Relaxed structures: NbMoSn2S8

In NbMoSn2S8, one Sn atom in 4 (site 2 of 2) was replaced by Ti, Ga or Sb. All runs used one cell of 24 atoms, in which the atoms and the lattice relaxed.

NbMoSn2S8 (Pmm2), relaxed in r2SCAN+rVV10 (our DFT code):
{"group": "Pmm2", "cell": {"a": 3.427, "b": 12.066, "c": 6.169}, "sites": [["Mo", "1d", 0.5, 0.5, 0.8372], ["Nb", "1a", 0, 0, 0.6648], ["S", "2g", 0, 0.1311, 0.3536], ["S", "2g", 0, 0.3748, 0.6975], ["S", "2h", 0.5, 0.1292, 0.8096], ["S", "2h", 0.5, 0.3715, 0.1364], ["Sn", "1b", 0, 0.5, 0.3352], ["Sn", "1c", 0.5, 0, 0.1687]]}

NbMoSn2S8 (Pmm2), relaxed in rVV10 (our DFT code):
{"group": "Pmm2", "cell": {"a": 3.496, "b": 11.816, "c": 6.396}, "sites": [["Mo", "1d", 0.5, 0.5, 0.8503], ["Nb", "1a", 0, 0, 0.6531], ["S", "2g", 0, 0.1361, 0.3553], ["S", "2g", 0, 0.372, 0.712], ["S", "2h", 0.5, 0.1322, 0.7945], ["S", "2h", 0.5, 0.3661, 0.1344], ["Sn", "1b", 0, 0.5, 0.3409], ["Sn", "1c", 0.5, 0, 0.1633]]}

NbMoSn2S8 (Pmm2), relaxed in BEEF-vdW (VASP):
{"group": "Pmm2", "cell": {"a": 3.47, "b": 12.861, "c": 6.279}, "sites": [["Mo", "1b", 0, 0.5, 0.8428], ["Nb", "1c", 0.5, 0, 0.6602], ["S", "2g", 0, 0.1218, 0.8022], ["S", "2g", 0, 0.378, 0.1338], ["S", "2h", 0.5, 0.1241, 0.3556], ["S", "2h", 0.5, 0.382, 0.7047], ["Sn", "1a", 0, 0, 0.1677], ["Sn", "1d", 0.5, 0.5, 0.3369]]}

Ti substituting for Sn (site 2 of 2) in NbMoSn2S8 (Pmm2), 1 in 4, relaxed in r2SCAN+rVV10 (our DFT code):
{"group": "Amm2", "cell": {"a": 12.16, "b": 6.78, "c": 12.036}, "sites": [["Mo", "4e", 0.5, 0.241, 0.5817], ["Nb", "2a", 0, 0, 0.1662], ["Nb", "2a", 0, 0, 0.6662], ["S", "4c", 0.1313, 0, 0.8238], ["S", "4c", 0.1313, 0, 0.3236], ["S", "4c", 0.3732, 0, 0.6537], ["S", "4c", 0.3805, 0, 0.1637], ["S", "8f", 0.1296, 0.2499, 0.0932], ["S", "8f", 0.3738, 0.2407, 0.4248], ["Sn", "2b", 0.5, 0, 0.8316], ["Sn", "4d", 0, 0.2496, 0.4157], ["Ti", "2b", 0.5, 0, 0.34]]}

Ti substituting for Sn (site 2 of 2) in NbMoSn2S8 (Pmm2), 1 in 4, relaxed in rVV10 (our DFT code):
{"group": "Amm2", "cell": {"a": 11.993, "b": 6.899, "c": 12.34}, "sites": [["Mo", "4e", 0.5, 0.24, 0.5798], ["Nb", "2a", 0, 0, 0.1679], ["Nb", "2a", 0, 0, 0.6679], ["S", "4c", 0.1351, 0, 0.3212], ["S", "4c", 0.1352, 0, 0.8217], ["S", "4c", 0.3702, 0, 0.6505], ["S", "4c", 0.3789, 0, 0.1629], ["S", "8f", 0.1327, 0.2498, 0.0966], ["S", "8f", 0.3705, 0.2373, 0.4255], ["Sn", "2b", 0.5, 0, 0.8304], ["Sn", "4d", 0, 0.2495, 0.4162], ["Ti", "2b", 0.5, 0, 0.3405]]}

Ti substituting for Sn (site 2 of 2) in NbMoSn2S8 (Pmm2), 1 in 4, relaxed in BEEF-vdW (VASP):
{"group": "Amm2", "cell": {"a": 12.963, "b": 6.85, "c": 12.21}, "sites": [["Mo", "4e", 0.5, 0.2409, 0.5804], ["Nb", "2a", 0, 0, 0.1674], ["Nb", "2a", 0, 0, 0.6673], ["S", "4c", 0.1239, 0, 0.8225], ["S", "4c", 0.124, 0, 0.3223], ["S", "4c", 0.3803, 0, 0.6511], ["S", "4c", 0.3875, 0, 0.1631], ["S", "8f", 0.1222, 0.2499, 0.0956], ["S", "8f", 0.3808, 0.2389, 0.4253], ["Sn", "2b", 0.5, 0, 0.831], ["Sn", "4d", 0, 0.2497, 0.4158], ["Ti", "2b", 0.5, 0, 0.3404]]}

Ga substituting for Sn (site 2 of 2) in NbMoSn2S8 (Pmm2), 1 in 4, relaxed in r2SCAN+rVV10 (our DFT code):
{"group": "Amm2", "cell": {"a": 12.009, "b": 6.82, "c": 12.181}, "sites": [["Ga", "2b", 0.5, 0, 0.3454], ["Mo", "4e", 0.5, 0.2494, 0.0829], ["Nb", "2a", 0, 0, 0.1664], ["Nb", "2a", 0, 0, 0.6663], ["S", "4c", 0.1324, 0, 0.8229], ["S", "4c", 0.1324, 0, 0.3229], ["S", "4c", 0.3741, 0, 0.6519], ["S", "4c", 0.3771, 0, 0.1565], ["S", "8f", 0.1304, 0.2498, 0.0935], ["S", "8f", 0.3726, 0.2446, 0.4276], ["Sn", "2b", 0.5, 0, 0.8339], ["Sn", "4d", 0, 0.2499, 0.4149]]}

Ga substituting for Sn (site 2 of 2) in NbMoSn2S8 (Pmm2), 1 in 4, relaxed in rVV10 (our DFT code):
{"group": "Amm2", "cell": {"a": 11.797, "b": 6.936, "c": 12.677}, "sites": [["Ga", "2b", 0.5, 0, 0.3494], ["Mo", "4e", 0.5, 0.2494, 0.5768], ["Nb", "2a", 0, 0, 0.1717], ["Nb", "2a", 0, 0, 0.6714], ["S", "4c", 0.1367, 0, 0.8213], ["S", "4c", 0.1368, 0, 0.3215], ["S", "4c", 0.371, 0, 0.6456], ["S", "4c", 0.3751, 0, 0.1485], ["S", "8f", 0.1333, 0.2493, 0.1003], ["S", "8f", 0.3679, 0.2447, 0.4289], ["Sn", "2b", 0.5, 0, 0.8293], ["Sn", "4d", 0, 0.2498, 0.4172]]}

Ga substituting for Sn (site 2 of 2) in NbMoSn2S8 (Pmm2), 1 in 4, relaxed in BEEF-vdW (VASP) (doubtful: this method may have relaxed the cell to another structure than the given one):
{"group": "Amm2", "cell": {"a": 12.82, "b": 6.888, "c": 12.527}, "sites": [["Ga", "2b", 0.5, 0, 0.3651], ["Mo", "4e", 0.5, 0.2492, 0.0788], ["Nb", "2a", 0, 0, 0.1694], ["Nb", "2a", 0, 0, 0.6693], ["S", "4c", 0.1246, 0, 0.8218], ["S", "4c", 0.1247, 0, 0.3217], ["S", "4c", 0.3812, 0, 0.6481], ["S", "4c", 0.3839, 0, 0.1456], ["S", "8f", 0.1225, 0.2499, 0.0979], ["S", "8f", 0.3786, 0.2463, 0.4278], ["Sn", "2b", 0.5, 0, 0.8303], ["Sn", "4d", 0, 0.2499, 0.4156]]}

Sb substituting for Sn (site 2 of 2) in NbMoSn2S8 (Pmm2), 1 in 4, relaxed in r2SCAN+rVV10 (our DFT code):
{"group": "Amm2", "cell": {"a": 12.074, "b": 6.846, "c": 12.397}, "sites": [["Mo", "4e", 0.5, 0.2496, 0.5806], ["Nb", "2a", 0, 0, 0.1674], ["Nb", "2a", 0, 0, 0.6674], ["S", "4c", 0.1308, 0, 0.3225], ["S", "4c", 0.1308, 0, 0.8227], ["S", "4c", 0.375, 0, 0.6527], ["S", "4c", 0.3753, 0, 0.1502], ["S", "8f", 0.129, 0.2499, 0.5951], ["S", "8f", 0.3714, 0.2493, 0.4339], ["Sb", "2b", 0.5, 0, 0.3305], ["Sn", "2b", 0.5, 0, 0.8302], ["Sn", "4d", 0, 0.25, 0.4155]]}

Sb substituting for Sn (site 2 of 2) in NbMoSn2S8 (Pmm2), 1 in 4, relaxed in rVV10 (our DFT code):
{"group": "Amm2", "cell": {"a": 11.842, "b": 6.988, "c": 12.802}, "sites": [["Mo", "4e", 0.5, 0.2484, 0.5765], ["Nb", "2a", 0, 0, 0.1713], ["Nb", "2a", 0, 0, 0.6715], ["S", "4c", 0.1356, 0, 0.3202], ["S", "4c", 0.1357, 0, 0.8205], ["S", "4c", 0.372, 0, 0.6477], ["S", "4c", 0.3727, 0, 0.1451], ["S", "8f", 0.1319, 0.2499, 0.6008], ["S", "8f", 0.3661, 0.2485, 0.4354], ["Sb", "2b", 0.5, 0, 0.3301], ["Sn", "2b", 0.5, 0, 0.8291], ["Sn", "4d", 0, 0.25, 0.4166]]}

Sb substituting for Sn (site 2 of 2) in NbMoSn2S8 (Pmm2), 1 in 4, relaxed in BEEF-vdW (VASP):
{"group": "Amm2", "cell": {"a": 12.85, "b": 6.932, "c": 12.604}, "sites": [["Mo", "4e", 0.5, 0.2487, 0.5803], ["Nb", "2a", 0, 0, 0.1675], ["Nb", "2a", 0, 0, 0.6675], ["S", "4c", 0.124, 0, 0.3193], ["S", "4c", 0.1241, 0, 0.8194], ["S", "4c", 0.3819, 0, 0.6518], ["S", "4c", 0.3826, 0, 0.1496], ["S", "8f", 0.1218, 0.25, 0.5965], ["S", "8f", 0.3779, 0.2483, 0.4369], ["Sb", "2b", 0.5, 0, 0.3323], ["Sn", "2b", 0.5, 0, 0.8312], ["Sn", "4d", 0, 0.25, 0.4136]]}
